Relaxed structures: Ga2AlP3

Films of Ga2AlP3 with (100) faces were cut to different thicknesses. Each has the bulk's composition, and bare surfaces. Indices refer to the conventional cell of the ordered crystal (Imm2). On the cubic axes of the simpler crystal in which Al and Ga aren't told apart, (100) is of the type {110}. The in-plane lattice was held at the bulk's, and all atoms relaxed.

Ga2AlP3 (Imm2), relaxed in RPBE+D3 (GPAW):
{"group": "Imm2", "cell": {"a": 3.899, "b": 11.691, "c": 5.507}, "sites": [["Al", "2b", 0, 0.5, 0.9995], ["Ga", "4d", 0, 0.1665, 0.0001], ["P", "2a", 0, 0, 0.2537], ["P", "4d", 0, 0.3345, 0.2483]]}

The (100) surface of Ga2AlP3 (Imm2), 7.7 Å film, relaxed in RPBE+D3 (GPAW):
24
Lattice="5.507 0 0 0 11.6912 0 0 0 18.7822" pbc="T T F"
P 1.362 1.933 6.222
P 1.35 5.846 6.229
P 1.362 9.759 6.222
Al 2.486 0 6.922
Ga 2.5 3.892 6.903
Ga 2.5 7.8 6.903
Ga 0.142 1.944 8.294
Al 0.152 5.846 8.28
Ga 0.142 9.748 8.294
P 4.235 0 8.482
P 4.275 3.912 8.467
P 4.275 7.779 8.467
P 1.521 1.934 10.315
P 1.482 5.846 10.3
P 1.521 9.757 10.315
Al 2.905 0 10.502
Ga 2.896 3.902 10.488
Ga 2.896 7.789 10.488
Ga 5.254 1.954 11.88
Al 5.239 5.846 11.86
Ga 5.254 9.737 11.88
P 4.103 0 12.553
P 4.115 3.913 12.56
P 4.115 7.778 12.56
